Relaxed structures: Ag2Cr2O7

In Ag2Cr2O7, one Ag atom in 8 (5-fold site) was replaced by Mg or Pb. All runs used one cell of 44 atoms, in which the atoms and the lattice relaxed.

Ag2Cr2O7 (P-1), relaxed in r2SCAN:
{"group": "P-1", "cell": {"a": 6.791, "b": 6.983, "c": 7.054, "alpha": 66.8, "beta": 81.09, "gamma": 81.15}, "sites": [["Ag", "2i", 0.0638, 0.7346, 0.7466], ["Ag", "2i", 0.3568, 0.9064, 0.2277], ["Cr", "2i", 0.1328, 0.2291, 0.7453], ["Cr", "2i", 0.4058, 0.3736, 0.3155], ["O", "2i", 0.0135, 0.3555, 0.8846], ["O", "2i", 0.0171, 0.8824, 0.3324], ["O", "2i", 0.2525, 0.4104, 0.5269], ["O", "2i", 0.2823, 0.2449, 0.2325], ["O", "2i", 0.3045, 0.0549, 0.8689], ["O", "2i", 0.3843, 0.7614, 0.5977], ["O", "2i", 0.4398, 0.6054, 0.1516]]}

Ag2Cr2O7 (P-1), relaxed in PBEsol:
{"group": "P-1", "cell": {"a": 6.703, "b": 6.921, "c": 7.296, "alpha": 67.45, "beta": 80.07, "gamma": 80.87}, "sites": [["Ag", "2i", 0.0575, 0.7273, 0.7683], ["Ag", "2i", 0.3515, 0.9003, 0.2269], ["Cr", "2i", 0.1415, 0.2251, 0.7522], ["Cr", "2i", 0.4093, 0.3662, 0.3202], ["O", "2i", 0.015, 0.9068, 0.2948], ["O", "2i", 0.0265, 0.3678, 0.8801], ["O", "2i", 0.254, 0.3972, 0.5287], ["O", "2i", 0.2902, 0.2297, 0.2404], ["O", "2i", 0.3218, 0.0608, 0.8689], ["O", "2i", 0.3703, 0.7551, 0.6067], ["O", "2i", 0.4303, 0.6024, 0.1621]]}

Ag2Cr2O7 (P-1), relaxed in r2SCAN+rVV10:
{"group": "P-1", "cell": {"a": 6.754, "b": 6.904, "c": 6.905, "alpha": 66.54, "beta": 81.5, "gamma": 81.36}, "sites": [["Ag", "2i", 0.0689, 0.7361, 0.7434], ["Ag", "2i", 0.3613, 0.9107, 0.226], ["Cr", "2i", 0.1268, 0.2315, 0.7412], ["Cr", "2i", 0.4039, 0.3785, 0.3102], ["O", "2i", 0.0048, 0.3535, 0.8867], ["O", "2i", 0.0224, 0.8751, 0.3476], ["O", "2i", 0.2499, 0.4189, 0.5232], ["O", "2i", 0.2763, 0.2511, 0.225], ["O", "2i", 0.2973, 0.0507, 0.8678], ["O", "2i", 0.3889, 0.7651, 0.5957], ["O", "2i", 0.4443, 0.6126, 0.1428]]}

Mg substituting for Ag (5-fold site) in Ag2Cr2O7 (P-1), 1 in 8, spin-polarized, relaxed in r2SCAN:
44
Lattice="7.8954 0.3533 -0.4092 -3.9485 5.7068 5.5331 -2.8263 -7.6727 6.401" pbc="T T T"
O 6.151 -0.145 1.064
O 1.236 -0.146 1.194
O 3.999 1.637 2.73
Ag 4.564 -0.668 2.841
Mg -0.176 -0.166 2.759
O 0.556 -2.094 2.97
O 0.315 1.778 3.13
Cr -0.267 3.229 3.626
O 1.383 -4.519 3.944
Cr 0.506 -3.164 4.225
O -1.739 3.081 4.234
O -1.383 -0.472 4.344
O 2.872 -0.369 4.545
O -0.976 -3.527 4.69
O 3.375 4.151 4.663
Ag 3.254 1.87 4.888
O 0.695 3.915 4.943
Ag 3.447 -4.902 5.077
Cr 2.059 4.986 5.055
O 3.948 -2.652 5.37
O 1.244 -2.347 5.59
Cr 2.8 -1.54 5.679
Cr -1.334 0.018 5.973
O 0.197 0.901 6.013
O -2.536 1.08 6.321
Cr -1.283 -6.732 6.385
O 0.327 -6.082 6.518
O -2.333 -5.505 6.517
Ag -2.291 3.315 6.451
Ag -1.827 -3.343 6.821
O 2.331 2.198 6.951
O -1.204 -1.216 7.091
O 2.592 -4.783 7.223
O 2.959 -0.941 7.172
Cr 0.829 1.785 7.375
O -0.147 3.086 7.63
Cr 1.127 -5.128 7.78
O 0.238 -3.773 8.001
Ag 0.813 -1.575 8.471
O 0.775 0.761 8.646
O -3.049 -3.317 8.853
Ag -3.044 -0.993 8.95
O -0.994 -1.474 10.378
O -5.355 -1.695 10.466

Mg substituting for Ag (5-fold site) in Ag2Cr2O7 (P-1), 1 in 8, spin-polarized, relaxed in PBEsol:
44
Lattice="8.0385 0.3081 -0.2059 -3.9112 5.6683 5.4835 -2.672 -7.593 6.4057" pbc="T T T"
O 1.253 -0.125 1.177
O 6.272 -0.279 1.295
Mg -0.172 -0.189 2.703
Ag 4.64 -0.614 2.879
O 4.115 1.643 2.917
O 0.633 -2.082 2.975
O 0.311 1.743 3.142
Cr -0.089 3.256 3.648
O 1.416 -4.578 3.941
Cr 0.609 -3.177 4.233
O -1.395 -0.43 4.338
O -1.545 3.242 4.333
O -0.888 -3.458 4.75
O 3.211 -0.43 4.702
O 0.991 3.827 4.906
O 3.697 3.926 4.981
Ag 3.454 1.739 5.085
Cr 2.375 4.836 5.2
Ag 3.648 -4.957 5.294
O 4.102 -2.805 5.522
O 1.402 -2.376 5.565
Cr 2.979 -1.655 5.782
Cr -1.307 0.068 5.921
O 0.258 0.783 6.133
O -2.415 1.226 6.227
Cr -1.049 -6.559 6.446
O -2.16 -5.379 6.543
Ag -2.103 3.391 6.484
O 0.528 -5.901 6.738
Ag -1.727 -3.282 6.799
O -1.516 -1.141 7.018
O 2.476 1.999 7.063
O 3.039 -1.131 7.329
O 2.879 -4.774 7.373
Cr 0.945 1.678 7.482
O 0.051 3.051 7.671
Cr 1.399 -5.01 7.975
O 0.608 -3.595 8.212
Ag 1.301 -1.576 8.771
O 0.853 0.689 8.788
O -2.709 -3.218 8.853
Ag -3.14 -0.956 8.889
O -4.921 -1.476 10.414
O -0.293 -1.508 10.537

Pb substituting for Ag (5-fold site) in Ag2Cr2O7 (P-1), 1 in 8, spin-polarized, relaxed in r2SCAN:
44
Lattice="7.7342 0.5412 -0.4526 -3.7641 5.8549 5.7022 -2.9708 -7.8242 6.3461" pbc="T T T"
O 6.016 0.1 1.1
O 1.813 -0.166 1.174
Ag 4.176 -0.582 2.665
O 4.101 1.833 2.728
O 0.324 -2.363 2.804
Pb 0.327 0.085 3.141
O 1.006 2.504 3.534
Cr -0.054 3.73 3.797
O 1.202 -4.696 3.89
Cr 0.303 -3.342 4.135
O 2.373 -0.283 4.315
O -1.48 3.168 4.286
O -1.172 -3.703 4.646
O -1.74 -0.683 4.633
Ag 2.966 1.962 4.774
O 3.31 4.247 5.031
Ag 3.354 -4.806 5.078
O 0.603 4.668 5.125
O 3.772 -2.513 5.207
Cr 2.182 5.391 5.283
O 1.028 -2.436 5.413
Cr 2.539 -1.498 5.561
Cr -1.561 -0.008 6.101
O -0.063 0.885 6.052
Cr -1.134 -6.789 6.371
O -2.76 1.043 6.407
Ag -2.302 3.369 6.45
O 0.379 -5.952 6.458
O -2.303 -5.722 6.715
Ag -1.92 -3.409 6.839
O 2.16 2.177 6.925
O 2.505 -0.832 7.063
O 2.586 -4.636 7.255
O -1.489 -1.135 7.283
Cr 0.671 1.82 7.393
O -0.229 3.175 7.6
Cr 1.116 -5.015 7.772
O 0.19 -3.685 8.011
Ag 0.794 -1.515 8.574
O 0.631 0.871 8.709
O -3.12 -3.134 8.84
Ag -3.45 -0.774 8.875
O -0.607 -1.254 10.518
O -5.062 -1.515 10.577

Pb substituting for Ag (5-fold site) in Ag2Cr2O7 (P-1), 1 in 8, spin-polarized, relaxed in PBEsol:
44
Lattice="7.8507 0.4711 -0.3975 -3.8329 5.7344 5.5641 -2.8995 -7.7814 6.3968" pbc="T T T"
O 1.766 -0.192 1.151
O 6.252 0.103 1.174
Ag 4.252 -0.584 2.606
O 4.12 1.74 2.733
O 0.397 -2.444 2.824
Pb 0.254 -0.031 3.107
O 1.052 2.343 3.528
Cr 0.029 3.613 3.76
O 1.27 -4.777 3.986
Cr 0.365 -3.416 4.172
O -1.418 3.102 4.265
O 2.585 -0.379 4.406
O -1.805 -0.683 4.484
O -1.119 -3.73 4.722
Ag 3.011 1.862 4.744
O 3.409 4.072 4.965
O 0.719 4.564 5.063
Ag 3.471 -4.864 5.157
Cr 2.309 5.251 5.208
O 3.805 -2.658 5.279
O 1.094 -2.459 5.441
Cr 2.602 -1.595 5.563
Cr -1.653 -0.05 5.992
O -0.098 0.742 6.005
O -2.793 1.09 6.252
Ag -2.297 3.298 6.345
Cr -1.077 -6.737 6.414
O 0.444 -5.921 6.541
O -2.256 -5.656 6.732
Ag -1.882 -3.441 6.816
O 2.163 1.978 6.822
O -1.73 -1.216 7.15
O 2.65 -1.025 7.098
O 2.712 -4.72 7.283
Cr 0.662 1.683 7.316
O -0.183 3.088 7.514
Cr 1.229 -5.029 7.835
O 0.371 -3.648 8.081
Ag 1.004 -1.571 8.618
O 0.621 0.74 8.653
O -2.954 -3.234 8.815
Ag -3.368 -0.977 8.86
O -5.001 -1.543 10.443
O -0.384 -1.36 10.471

Pb substituting for Ag (5-fold site) in Ag2Cr2O7 (P-1), 1 in 8, spin-polarized, relaxed in r2SCAN+rVV10:
44
Lattice="7.564 0.5212 -0.4721 -3.7116 5.8492 5.6826 -2.9128 -7.7369 6.2534" pbc="T T T"
O 5.842 0.163 1.027
O 1.859 -0.211 1.192
Ag 4.057 -0.608 2.61
O 4.035 1.776 2.686
O 0.256 -2.275 2.762
Pb 0.262 0.165 3.066
O 0.983 2.536 3.494
O 1.213 -4.582 3.818
Cr -0.133 3.706 3.779
Cr 0.261 -3.266 4.083
O -1.54 3.08 4.247
O 2.289 -0.218 4.263
O -1.2 -3.696 4.587
O -1.7 -0.695 4.579
Ag 2.917 2.02 4.708
O 3.205 4.337 4.904
Ag 3.296 -4.729 4.966
O 3.694 -2.44 5.116
O 0.481 4.628 5.135
Cr 2.03 5.423 5.203
O 0.956 -2.363 5.385
Cr 2.466 -1.423 5.501
Cr -1.506 -0.02 6.048
O -0.037 0.911 5.971
Cr -1.096 -6.765 6.281
O 0.394 -5.886 6.318
O -2.72 0.999 6.401
Ag -2.324 3.338 6.423
O -2.286 -5.734 6.671
Ag -1.906 -3.396 6.789
O 2.143 2.27 6.854
O 2.481 -0.733 6.989
O 2.575 -4.541 7.153
O -1.366 -1.145 7.225
Cr 0.673 1.843 7.326
O -0.285 3.153 7.566
Cr 1.108 -4.961 7.655
O 0.149 -3.656 7.916
Ag 0.767 -1.505 8.483
O 0.664 0.869 8.624
O -3.149 -3.039 8.752
Ag -3.284 -0.719 8.85
O -0.843 -1.148 10.316
O -5.01 -1.526 10.482
